Relaxed structures: InGaSb2

Films of InGaSb2 with (11-20) faces were cut to different thicknesses. Each has the bulk's composition, and bare surfaces. The in-plane lattice was held at the bulk's, and all atoms relaxed.

The (11-20) surface of InGaSb2 (P3m1), 4.4 Å film, relaxed in PBEsol (GPAW):
8
Lattice="7.3365 0 0 0 7.6969 0 0 0 15.2237" pbc="T T F"
Sb 1.154 3.976 6.101
Sb 4.636 6.305 6.325
Ga 3.5 4.12 7.248
In 7.217 6.124 7.356
In 7.217 2.275 7.867
Ga 3.5 0.272 7.975
Sb 4.636 2.457 8.899
Sb 1.154 0.128 9.123
